Relaxed structures: MgZnCd2Te4

In MgZnCd2Te4, a fraction x of the Te atoms was replaced by Se. Every composition used one cell of 8 atoms with 4 of these sites, and the atoms and the lattice relaxed.

MgZnCd2Te3Se (Cm), relaxed in PBEsol:
{"group": "Cm", "cell": {"a": 14.708, "b": 4.425, "c": 7.64, "beta": 99.78}, "sites": [["Cd", "2a", 0.0051, 0.5, 0.5133], ["Cd", "2a", 0.2515, 0.5, 0.2415], ["Mg", "2a", 0.2391, 0, 0.7554], ["Se", "2a", 0.0617, 0, 0.7012], ["Te", "2a", 0.058, 0.5, 0.1711], ["Te", "2a", 0.3124, 0, 0.4467], ["Te", "2a", 0.3219, 0.5, 0.9282], ["Zn", "2a", 0.0039, 0, 0.9874]]}

MgZnCd2Te2Se2 (Cm), relaxed in PBEsol:
{"group": "Cm", "cell": {"a": 14.514, "b": 4.333, "c": 7.531, "beta": 100.18}, "sites": [["Cd", "2a", 0.2415, 0.5, 0.2531], ["Cd", "2a", 0.4928, 0, 0.4847], ["Mg", "2a", 0.2581, 0, 0.7386], ["Se", "2a", 0.0571, 0.5, 0.1752], ["Se", "2a", 0.3078, 0, 0.4319], ["Te", "2a", 0.0641, 0, 0.7003], ["Te", "2a", 0.3246, 0.5, 0.9462], ["Zn", "2a", 0.0076, 0, 0.0147]]}

MgZnCd2TeSe3 (Cm), relaxed in PBEsol:
{"group": "Cm", "cell": {"a": 14.278, "b": 4.256, "c": 7.378, "beta": 99.84}, "sites": [["Cd", "2a", 0.2454, 0.5, 0.2526], ["Cd", "2a", 0.4979, 0, 0.5001], ["Mg", "2a", 0.2443, 0, 0.737], ["Se", "2a", 0.0584, 0.5, 0.1755], ["Se", "2a", 0.0623, 0, 0.6997], ["Se", "2a", 0.3106, 0, 0.44], ["Te", "2a", 0.3245, 0.5, 0.9369], ["Zn", "2a", 0.0103, 0, 0.0031]]}

MgZnCd2Se4 (Cm), relaxed in r2SCAN:
{"group": "Cm", "cell": {"a": 13.996, "b": 4.209, "c": 7.322, "beta": 99.87}, "sites": [["Cd", "2a", 0.2531, 0, 0.7598], ["Cd", "2a", 0.4988, 0, 0.4988], ["Mg", "2a", 0.2463, 0.5, 0.2435], ["Se", "2a", 0.1785, 0, 0.0679], ["Se", "2a", 0.1908, 0.5, 0.5575], ["Se", "2a", 0.433, 0.5, 0.2933], ["Se", "2a", 0.4456, 0, 0.8317], ["Zn", "2a", 0.0002, 0, 0.0027]]}

MgZnCd2Se4 (Cm), relaxed in PBEsol:
{"group": "Cm", "cell": {"a": 13.921, "b": 4.185, "c": 7.268, "beta": 99.89}, "sites": [["Cd", "2a", 0.001, 0.5, 0.5005], ["Cd", "2a", 0.2469, 0.5, 0.2406], ["Mg", "2a", 0.2532, 0, 0.7565], ["Se", "2a", 0.0549, 0.5, 0.1687], ["Se", "2a", 0.0658, 0, 0.7056], ["Se", "2a", 0.3095, 0, 0.441], ["Se", "2a", 0.322, 0.5, 0.9338], ["Zn", "2a", 0.0002, 0, 0.9982]]}
